Relaxed structures: Bi2Te3

Biaxial strain was applied to Bi2Te3 in the (0001) plane. Positive strain is tensile. The atoms and the rest of the lattice relaxed, so that the only stress is the imposed one.

Bi2Te3 (P-3m1), relaxed in HSE06+D3 (VASP):
{"group": "P-3m1", "cell": {"a": 4.364, "c": 10.802}, "sites": [["Bi", "2d", "1/3", "2/3", 0.8109], ["Te", "1a", 0, 0, 0], ["Te", "2d", "1/3", "2/3", 0.3468]]}

Bi2Te3 (P-3m1), relaxed in rev-vdW-DF2 (Quantum ESPRESSO):
{"group": "P-3m1", "cell": {"a": 4.394, "c": 10.702}, "sites": [["Bi", "2d", "1/3", "2/3", 0.1916], ["Te", "1a", 0, 0, 0], ["Te", "2d", "1/3", "2/3", 0.6455]]}

Bi2Te3 (P-3m1), relaxed in r2SCAN+D3(BJ) (VASP):
{"group": "P-3m1", "cell": {"a": 4.374, "c": 10.756}, "sites": [["Bi", "2d", "1/3", "2/3", 0.1903], ["Te", "1a", 0, 0, 0], ["Te", "2d", "1/3", "2/3", 0.6495]]}

Bi2Te3 (P-3m1), -2% biaxial strain in the (0001) plane, relaxed in HSE06+D3 (VASP):
{"group": "P-3m1", "cell": {"a": 4.277, "c": 10.944}, "sites": [["Bi", "2d", "1/3", "2/3", 0.1899], ["Te", "1a", 0, 0, 0], ["Te", "2d", "1/3", "2/3", 0.6505]]}

Bi2Te3 (P-3m1), -2% biaxial strain in the (0001) plane, relaxed in rev-vdW-DF2 (Quantum ESPRESSO):
{"group": "P-3m1", "cell": {"a": 4.307, "c": 10.887}, "sites": [["Bi", "2d", "1/3", "2/3", 0.1919], ["Te", "1a", 0, 0, 0], ["Te", "2d", "1/3", "2/3", 0.6441]]}

Bi2Te3 (P-3m1), -2% biaxial strain in the (0001) plane, relaxed in r2SCAN+D3(BJ) (VASP):
{"group": "P-3m1", "cell": {"a": 4.286, "c": 10.935}, "sites": [["Bi", "2d", "1/3", "2/3", 0.1905], ["Te", "1a", 0, 0, 0], ["Te", "2d", "1/3", "2/3", 0.6481]]}

Bi2Te3 (P-3m1), -1% biaxial strain in the (0001) plane, relaxed in HSE06+D3 (VASP):
{"group": "P-3m1", "cell": {"a": 4.32, "c": 10.856}, "sites": [["Bi", "2d", "1/3", "2/3", 0.1897], ["Te", "1a", 0, 0, 0], ["Te", "2d", "1/3", "2/3", 0.6514]]}

Bi2Te3 (P-3m1), -1% biaxial strain in the (0001) plane, relaxed in rev-vdW-DF2 (Quantum ESPRESSO):
{"group": "P-3m1", "cell": {"a": 4.35, "c": 10.795}, "sites": [["Bi", "2d", "1/3", "2/3", 0.1917], ["Te", "1a", 0, 0, 0], ["Te", "2d", "1/3", "2/3", 0.6448]]}

Bi2Te3 (P-3m1), -1% biaxial strain in the (0001) plane, relaxed in r2SCAN+D3(BJ) (VASP):
{"group": "P-3m1", "cell": {"a": 4.33, "c": 10.849}, "sites": [["Bi", "2d", "1/3", "2/3", 0.1903], ["Te", "1a", 0, 0, 0], ["Te", "2d", "1/3", "2/3", 0.6489]]}

Bi2Te3 (P-3m1), +1% biaxial strain in the (0001) plane, relaxed in HSE06+D3 (VASP):
{"group": "P-3m1", "cell": {"a": 4.408, "c": 10.704}, "sites": [["Bi", "2d", "1/3", "2/3", 0.811], ["Te", "1a", 0, 0, 0], ["Te", "2d", "1/3", "2/3", 0.3462]]}

Bi2Te3 (P-3m1), +1% biaxial strain in the (0001) plane, relaxed in rev-vdW-DF2 (Quantum ESPRESSO):
{"group": "P-3m1", "cell": {"a": 4.438, "c": 10.604}, "sites": [["Bi", "2d", "1/3", "2/3", 0.1915], ["Te", "1a", 0, 0, 0], ["Te", "2d", "1/3", "2/3", 0.646]]}

Bi2Te3 (P-3m1), +1% biaxial strain in the (0001) plane, relaxed in r2SCAN+D3(BJ) (VASP):
{"group": "P-3m1", "cell": {"a": 4.417, "c": 10.667}, "sites": [["Bi", "2d", "1/3", "2/3", 0.1901], ["Te", "1a", 0, 0, 0], ["Te", "2d", "1/3", "2/3", 0.6503]]}

Bi2Te3 (P-3m1), +2% biaxial strain in the (0001) plane, relaxed in HSE06+D3 (VASP):
{"group": "P-3m1", "cell": {"a": 4.451, "c": 10.614}, "sites": [["Bi", "2d", "1/3", "2/3", 0.8111], ["Te", "1a", 0, 0, 0], ["Te", "2d", "1/3", "2/3", 0.3454]]}

Bi2Te3 (P-3m1), +2% biaxial strain in the (0001) plane, relaxed in rev-vdW-DF2 (Quantum ESPRESSO):
{"group": "P-3m1", "cell": {"a": 4.482, "c": 10.501}, "sites": [["Bi", "2d", "1/3", "2/3", 0.8085], ["Te", "1a", 0, 0, 0], ["Te", "2d", "1/3", "2/3", 0.3535]]}

Bi2Te3 (P-3m1), +2% biaxial strain in the (0001) plane, relaxed in r2SCAN+D3(BJ) (VASP):
{"group": "P-3m1", "cell": {"a": 4.461, "c": 10.569}, "sites": [["Bi", "2d", "1/3", "2/3", 0.8099], ["Te", "1a", 0, 0, 0], ["Te", "2d", "1/3", "2/3", 0.3492]]}

Bi2Te3 (P-3m1), +2% biaxial strain in the (0001) plane, other dimensions held, relaxed in HSE06+D3 (VASP):
{"group": "P-3m1", "cell": {"a": 4.451, "c": 10.796}, "sites": [["Bi", "2d", "1/3", "2/3", 0.8134], ["Te", "1a", 0, 0, 0], ["Te", "2d", "1/3", "2/3", 0.3407]]}

Bi2Te3 (P-3m1), +2% biaxial strain in the (0001) plane, other dimensions held, relaxed in rev-vdW-DF2 (Quantum ESPRESSO):
{"group": "P-3m1", "cell": {"a": 4.482, "c": 10.701}, "sites": [["Bi", "2d", "1/3", "2/3", 0.8105], ["Te", "1a", 0, 0, 0], ["Te", "2d", "1/3", "2/3", 0.3491]]}

Bi2Te3 (P-3m1), +2% biaxial strain in the (0001) plane, other dimensions held, relaxed in r2SCAN+D3(BJ) (VASP):
{"group": "P-3m1", "cell": {"a": 4.461, "c": 10.755}, "sites": [["Bi", "2d", "1/3", "2/3", 0.8118], ["Te", "1a", 0, 0, 0], ["Te", "2d", "1/3", "2/3", 0.345]]}
